Relaxed structures: SnO

In a sheet of SnO, every O atom was replaced by S or Se. Each began in the structure of SnO, and the atoms and the in-plane lattice relaxed within its symmetry.

A sheet of SnO, relaxed in LDA (Quantum ESPRESSO):
4
Lattice="3.7386 0 0 0 3.7386 0 0 0 15.3234" pbc="T T F"
Sn 0 1.869 6.492
O 0 0 7.662
O 1.869 1.869 7.662
Sn 1.869 0 8.831

A sheet of SnO, relaxed in PBE+D3(BJ) (VASP):
4
Lattice="3.8095 0 0 0 3.8095 0 0 0 15.3234" pbc="T T F"
Sn 0 1.905 6.477
O 0 0 7.662
O 1.905 1.905 7.662
Sn 1.905 0 8.847

A sheet of SnO, relaxed in PBE (SIESTA):
4
Lattice="3.8969 0 0 0 3.8969 0 0 0 15.3234" pbc="T T F"
Sn 0 1.948 6.47
O 0 0 7.662
O 1.948 1.948 7.662
Sn 1.948 0 8.853

A sheet of SnS, unstable to distortion according to a learned potential, relaxed in LDA (Quantum ESPRESSO):
4
Lattice="4.7915 0 0 0 4.7915 0 0 0 15.8292" pbc="T T F"
Sn 0 2.396 6.732
S 0 0 7.915
S 2.396 2.396 7.915
Sn 2.396 0 9.097

A sheet of SnS, unstable to distortion according to a learned potential, relaxed in PBE+D3(BJ) (VASP):
4
Lattice="4.8417 0 0 0 4.8417 0 0 0 15.8292" pbc="T T F"
Sn 0 2.421 6.667
S 0 0 7.915
S 2.421 2.421 7.915
Sn 2.421 0 9.162

A sheet of SnS, unstable to distortion according to a learned potential, relaxed in r2SCAN (VASP):
4
Lattice="4.8253 0 0 0 4.8253 0 0 0 15.8292" pbc="T T F"
Sn 0 2.413 6.686
S 0 0 7.915
S 2.413 2.413 7.915
Sn 2.413 0 9.143

A sheet of SnS, unstable to distortion according to a learned potential, relaxed in PBE (SIESTA):
4
Lattice="4.9333 0 0 0 4.9333 0 0 0 15.8292" pbc="T T F"
Sn 0 2.467 6.666
S 0 0 7.915
S 2.467 2.467 7.915
Sn 2.467 0 9.164

A sheet of SnSe, unstable to distortion according to a learned potential, relaxed in LDA (Quantum ESPRESSO):
4
Lattice="5.0384 0 0 0 5.0384 0 0 0 15.9764" pbc="T T F"
Sn 0 2.519 6.778
Se 0 0 7.988
Se 2.519 2.519 7.988
Sn 2.519 0 9.198

A sheet of SnSe, unstable to distortion according to a learned potential, relaxed in PBE+D3(BJ) (VASP):
4
Lattice="5.1159 0 0 0 5.1159 0 0 0 15.9764" pbc="T T F"
Sn 0 2.558 6.699
Se 0 0 7.988
Se 2.558 2.558 7.988
Sn 2.558 0 9.277

A sheet of SnSe, unstable to distortion according to a learned potential, relaxed in r2SCAN (VASP):
4
Lattice="5.0948 0 0 0 5.0948 0 0 0 15.9764" pbc="T T F"
Sn 0 2.547 6.739
Se 0 0 7.988
Se 2.547 2.547 7.988
Sn 2.547 0 9.237

A sheet of SnSe, unstable to distortion according to a learned potential, relaxed in PBE (SIESTA):
4
Lattice="5.1922 0 0 0 5.1922 0 0 0 15.9764" pbc="T T F"
Sn 0 2.596 6.693
Se 0 0 7.988
Se 2.596 2.596 7.988
Sn 2.596 0 9.283
